VFeMo6B8 (Cm)

This crystal was modelled from VB (Pnma) by replacing 75% of the V by Mo in an ordered pattern, then replacing 50% of the V by Fe in an ordered pattern.

Structure relaxed by PBEsol in our DFT code. Also run on that structure: the hybrid HSE06 (our DFT code). Relaxed separately: the machine-learned potential PET-OMat-S.

Computing times, on virtual CPUs of a shared AMD EPYC server
Method | k-points | One run
PBEsol (our DFT code) | 7×7×7 | 2.4 min on 2 CPUs
r2SCAN (VASP) | 7×7×7 | not given
HISS (our DFT code) | 7×7×7 | 5.4 min on 16 CPUs
HSE06 (our DFT code) | 7×7×7 | 2.5 min on 16 CPUs
PET-OMat-S | n/a | under 1 s on 1 CPU
PBEsol+DMFT (w2dynamics) | 8×8×8 | not given
One run is the wall time to compute the 16-atom cell from scratch, at fixed geometry with those k-points, plus any analysis of its bands, orbitals and charges, which differs between methods. DMFT's k-points and times are for primitive cells, which can have fewer atoms, and one run covers its bands and all the iterations of its loop.

HSE06 tends to make a metal's bands too wide and its moments too large, so a GGA is often nearer to measurement. The spins were started parallel, and another order may lie lower.

The crystal is monoclinic (Cm). Its primitive cell in extended XYZ format, in Å:
16
Lattice="0.046 3.0234 4.4468 -0.046 3.0234 -4.4468 -5.8293 -3.0234 -0.0601" pbc="T T T"
B -5.591 0.756 2.557
B -5.667 0.756 -1.889
B -0.134 2.284 1.698
B -0.18 2.251 -2.749
B -3.156 2.266 0.465
B -3.156 -0.754 0.465
B -2.743 3.779 -0.455
B -2.758 0.756 -0.461
Fe -4.691 0.756 0.547
V -4.867 0.756 -4.004
Mo -0.955 2.272 3.914
Mo -1.001 2.263 -0.533
Mo -3.997 -0.739 -1.698
Mo -3.997 2.251 -1.698
Mo -1.86 0.756 1.679
Mo -1.881 3.779 1.682

Method | Formation energy (eV/atom) | Spin moment per atom (μB) | Volume per atom (Å³) | Bulk modulus (GPa)
PBEsol | −0.541 | 0.11 | 9.80 | n/a
HSE06 | n/a | 0.24 | n/a | n/a
PET-OMat-S | −0.499 | n/a | 10.00 | 286

It has no band gap in PBEsol, and the states at the Fermi level are mainly Mo d and Fe d. It has none in HISS or HSE06 either. Dynamical mean-field theory (PBEsol+DMFT in w2dynamics; U = 6.6 eV and J = 0.82 eV on Fe d; U = 3.2 eV and J = 0.53 eV on Mo d; U = 4.9 eV and J = 0.64 eV on V d) describes the paramagnet at 600 K. Such results depend on U and J. The paramagnet is a metal whose quasiparticles are damped, so its mass enhancement is rough. It has a mass enhancement of 1.5 and unscreened d moments of up to 1.0 μB.

At 0 K, PET-OMat-S finds no imaginary vibration in a supercell of 64 atoms. Its PBEsol energy of mixing from VMo3B4 and FeMo3B4 in the Pm structure is +4 meV/atom.